Relaxed structures: Ba2HfS4

The amount of La in Ba2HfS4 was varied, by putting it in place of one Ba atom in cells of 35 and 14 atoms. In each cell the atoms and the lattice relaxed.

Ba2HfS4 (I4/mmm), relaxed in PBE (VASP):
{"group": "I4/mmm", "cell": {"a": 4.965, "c": 15.861}, "sites": [["Ba", "4e", 0, 0, 0.3578], ["Hf", "2a", 0, 0, 0], ["S", "4c", 0, 0.5, 0], ["S", "4e", 0, 0, 0.1618]]}

La substituting for Ba in Ba2HfS4 (I4/mmm), 10% La, spin-polarized, relaxed in PBE (VASP):
{"group": "I4", "cell": {"a": 11.102, "c": 15.656}, "sites": [["Ba", "2a", 0, 0, 0.4429], ["Ba", "8c", 0.0939, 0.2977, 0.9403], ["Ba", "8c", 0.1193, 0.299, 0.6595], ["Hf", "2a", 0, 0, 0.7987], ["Hf", "8c", 0.0973, 0.2999, 0.3018], ["La", "2a", 0, 0, 0.1632], ["S", "2a", 0, 0, 0.637], ["S", "2a", 0, 0, 0.966], ["S", "4b", 0, 0.5, 0.2812], ["S", "8c", 0.0882, 0.2591, 0.1375], ["S", "8c", 0.0929, 0.3158, 0.4636], ["S", "8c", 0.098, 0.7969, 0.796], ["S", "8c", 0.1002, 0.8037, 0.3088]]}

La substituting for Ba in Ba2HfS4 (I4/mmm), 25% La, relaxed in PBE (VASP):
14
Lattice="0.0284 5.0386 -5.0163 -0.0159 -4.9533 -4.931 -7.6427 2.4419 2.4753" pbc="T T T"
Ba -2.156 2.437 -7.438
S -2.492 0.108 -5.22
Hf 0.005 0.059 -4.976
S -7.211 2.662 -4.985
S -0.045 -2.456 -4.917
Ba -5.517 -0.102 -4.909
S -2.652 4.933 -4.796
S -5.182 -2.582 -2.856
S -0.239 -0.006 -2.476
Ba -2.122 2.634 -2.519
S -7.524 4.994 -2.515
S -5.105 2.235 -2.08
Hf -0.065 0.018 0.016
La -5.666 0.379 0.042
